Relaxed structures: GeBi2Te4

In GeBi2Te4, one Bi atom in 8 was replaced by Sn, Sb or Pb. All runs used one cell of 28 atoms, in which the atoms and the lattice relaxed.

Sn substituting for Bi in GeBi2Te4 (R-3m), 1 in 8, relaxed in rev-vdW-DF2 (VASP):
{"group": "R3m", "cell": {"a": 8.675, "c": 41.368}, "sites": [["Bi", "3a", 0, 0, 0.4228], ["Bi", "9b", 0.1671, 0.3342, 0.9085], ["Bi", "9b", 0.1673, 0.3346, 0.7582], ["Ge", "3a", 0, 0, 0.997], ["Ge", "9b", 0.0002, 0.5001, 0.0002], ["Sn", "3a", 0, 0, 0.5755], ["Te", "3a", 0, 0, 0.1352], ["Te", "3a", 0, 0, 0.2931], ["Te", "3a", 0, 0, 0.7074], ["Te", "3a", 0, 0, 0.8659], ["Te", "9b", 0.0005, 0.5003, 0.7071], ["Te", "9b", 0.0006, 0.5003, 0.2933], ["Te", "9b", 0.0016, 0.5008, 0.1339], ["Te", "9b", 0.1693, 0.3386, 0.1998]]}

Sb substituting for Bi in GeBi2Te4 (R-3m), 1 in 8, relaxed in rev-vdW-DF2 (VASP):
{"group": "R3m", "cell": {"a": 8.701, "c": 41.407}, "sites": [["Bi", "3a", 0, 0, 0.4232], ["Bi", "9b", 0.0014, 0.5007, 0.5764], ["Bi", "9b", 0.1669, 0.3337, 0.7574], ["Ge", "3a", 0, 0, 0.9983], ["Ge", "9b", 0.0006, 0.5003, 0.0002], ["Sb", "3a", 0, 0, 0.5758], ["Te", "3a", 0, 0, 0.1339], ["Te", "3a", 0, 0, 0.2932], ["Te", "3a", 0, 0, 0.7069], ["Te", "3a", 0, 0, 0.8667], ["Te", "9b", 0.0007, 0.5003, 0.1331], ["Te", "9b", 0.0009, 0.5004, 0.7065], ["Te", "9b", 0.0023, 0.5012, 0.2928], ["Te", "9b", 0.1704, 0.3408, 0.2009]]}

Pb substituting for Bi in GeBi2Te4 (R-3m), 1 in 8, relaxed in rev-vdW-DF2 (VASP):
{"group": "R3m", "cell": {"a": 8.691, "c": 41.429}, "sites": [["Bi", "3a", 0, 0, 0.0766], ["Bi", "9b", 0.0008, 0.5004, 0.0753], ["Bi", "9b", 0.0028, 0.5014, 0.9254], ["Ge", "3a", 0, 0, 0.5017], ["Ge", "9b", 0.0006, 0.5003, 0.4999], ["Pb", "3a", 0, 0, 0.9242], ["Te", "3a", 0, 0, 0.2069], ["Te", "3a", 0, 0, 0.3657], ["Te", "3a", 0, 0, 0.6342], ["Te", "3a", 0, 0, 0.7927], ["Te", "9b", 0.0013, 0.5007, 0.7924], ["Te", "9b", 0.0041, 0.5021, 0.2059], ["Te", "9b", 0.167, 0.3339, 0.6993], ["Te", "9b", 0.1679, 0.3358, 0.9678]]}
